Relaxed structures from a DFT study of I on As's site in AlAs (F-43m)

They can include metastable forms and reference structures, such as a clean host or a free molecule. Learned potentials proposed many of the starting structures, and made any amorphous part.

A periodic cell (Al27As26I), relaxed in DD-RSH-CAM:
54
Lattice="-8.5181 0 8.5181 0 8.5181 8.5181 -8.5181 8.5181 0" pbc="T T T"
Al -5.679 2.855 2.834
Al -0.124 3.014 2.99
Al -5.487 8.403 3.03
As -4.256 4.276 4.258
As -7.117 7.093 4.255
As -9.947 9.937 4.265
Al -2.83 2.853 5.684
Al -5.673 5.695 5.687
Al -0.021 5.725 5.718
Al -8.506 8.536 5.692
Al -2.682 8.397 5.829
As -7.127 4.279 7.069
As -9.942 7.113 7.091
As -4.303 7.095 7.135
As -12.769 9.937 7.082
As -7.094 9.956 7.099
As -9.937 12.776 7.097
Al -0.764 7.741 7.751
Al -5.528 3.014 8.387
Al -8.515 5.703 8.518
Al -2.798 5.722 8.499
Al -11.342 8.536 8.526
Al -5.699 8.519 8.519
Al -8.531 11.359 8.503
Al -2.86 11.353 8.509
Al -5.698 14.188 8.499
As -9.961 4.277 9.909
As -12.778 7.093 9.917
As -7.094 7.101 9.938
I -15.678 9.855 9.87
As -4.276 9.949 9.933
As -9.936 9.957 9.939
As -7.108 12.781 9.924
As -12.748 12.792 9.973
As -9.974 15.622 10.011
Al -8.513 8.521 11.331
Al -8.533 14.187 11.333
Al -11.345 5.694 11.359
Al -2.868 8.532 11.358
Al -11.355 11.334 11.385
Al -14.192 14.2 11.36
As -9.897 7.097 12.725
As -7.098 9.949 12.755
As -15.576 12.795 12.808
As -9.933 12.786 12.771
As -12.767 15.629 12.783
As -12.664 9.898 12.89
Al -5.675 8.531 14.163
Al -14.166 11.335 14.199
Al -8.525 11.353 14.17
Al -11.356 14.195 14.194
As -12.776 12.787 15.62
As -15.541 15.622 15.575
As -9.89 10.041 15.659

A periodic cell (Al27As26I, charge +1, atomic moments summing to 0.3 μB), relaxed in r2SCAN:
54
Lattice="-8.5181 0 8.5181 0 8.5181 8.5181 -8.5181 8.5181 0" pbc="T T T"
Al -5.674 2.837 2.847
Al -2.859 5.689 2.841
Al -0.157 3.012 2.984
Al -5.064 7.901 3.458
As -4.264 4.26 4.257
As -7.17 7.076 4.299
As -9.945 9.926 4.272
Al -2.888 8.484 5.635
Al -2.85 2.845 5.673
Al -11.36 5.681 5.68
Al -5.678 5.691 5.662
Al -8.519 8.531 5.715
Al -5.686 11.355 5.717
As -7.139 4.275 7.079
As -9.946 7.105 7.095
As -4.277 7.098 7.108
As -12.77 9.926 7.094
As -7.101 9.944 7.119
As -9.947 12.786 7.092
Al -0.175 8.375 8.345
Al -5.54 3.013 8.362
Al -8.517 5.699 8.522
Al -2.845 5.689 8.51
Al -11.326 8.532 8.521
Al -5.68 8.514 8.524
Al -2.862 11.345 8.515
Al -8.526 11.366 8.515
Al -5.686 14.169 8.532
As -9.957 4.273 9.901
As -12.741 7.076 9.868
As -7.102 7.11 9.938
As -9.922 9.944 9.94
As -4.273 9.944 9.935
As -7.099 12.763 9.942
I -15.54 9.841 10.018
As -12.759 12.796 9.965
As -9.948 15.609 9.963
Al -5.686 5.708 11.354
Al -8.517 8.513 11.36
Al -2.864 8.534 11.35
Al -11.325 11.355 11.353
Al -8.508 14.17 11.354
As -9.934 7.097 12.763
As -7.105 9.944 12.764
As -12.763 10.021 12.796
As -15.591 12.796 12.801
As -9.942 12.788 12.777
As -12.776 15.626 12.781
Al -8.53 5.69 14.194
Al -5.69 8.535 14.173
Al -8.525 11.346 14.174
As -9.982 9.951 15.573
As -12.779 12.787 15.618
As -15.593 15.609 15.609
